Crystal record: In4BrClI2 (Cm)

In4BrClI2 was derived from In2ClI (C2/m; itself made from InI by substitution) by replacing 50% of the Cl by Br in an ordered pattern.

Our DFT code relaxed the cell in PBEsol, with our DFT code's soft PAW datasets, plane waves to 420 eV, Gaussian smearing of 0.02 eV. That geometry also served for the hybrid PBEsol0 (our DFT code). A copy was also relaxed with the machine-learned potential PET-OMat-S.

Computing times, on virtual CPUs of a shared Intel Xeon (Granite Rapids) server
Method | k-points | One run
PBEsol (our DFT code) | 6×6×3 | 2.2 min on 1 CPU
LAK (VASP) | 6×6×3 | not given
PBEsol0 (our DFT code) | 3×3×2 | 4.6 min on 1 CPU
PET-OMat-S | n/a | under 1 s on 1 CPU
One run is the wall time to compute the 8-atom cell from scratch, at fixed geometry with those k-points, plus any analysis of its bands, orbitals and charges, which differs between methods.

Spin-orbit coupling is left out of the properties listed below, though the crystal holds I. The formation energy's elemental references include the Br2 molecule and the I2 molecule. In PBEsol, the conduction edge lies off the points of symmetry and was only roughly located, which at times puts the electron mass 10% or more off.

{"space_group": "Cm (No. 8)", "abc_angstrom": [15.294, 4.54, 9.151], "angles": [90, 126.14, 90], "sites": [["Br", "2a", 0.1524, 0, 0.532], ["Cl", "2a", 0.8404, 0, 0.4628], ["In", "2a", 0.6075, 0, 0.7204], ["In", "2a", 0.3958, 0, 0.7427], ["In", "2a", 0.605, 0, 0.2468], ["In", "2a", 0.3957, 0, 0.2923], ["I", "2a", 0.8633, 0, 0.9889], ["I", "2a", 0.1398, 0, 0.014]]}

Band gap (eV): PBEsol gives 0.90, PBEsol0 gives 1.83
Formation energy (eV/atom): PBEsol gives −0.674, PET-OMat-S gives −0.733
Volume per atom (Å³): PBEsol gives 32.07, PET-OMat-S gives 36.33
Bulk modulus (GPa): PBEsol gives 21, PET-OMat-S gives 11
Harmonic-mean electron mass (m_e): PBEsol gives 0.184

In PBEsol the gap is nearly direct; the valence edge is mainly In s and I p.

At 0 K, PBEsol finds no imaginary vibration at the zone centre, though PET-OMat-S finds a vibration that is very soft or unstable.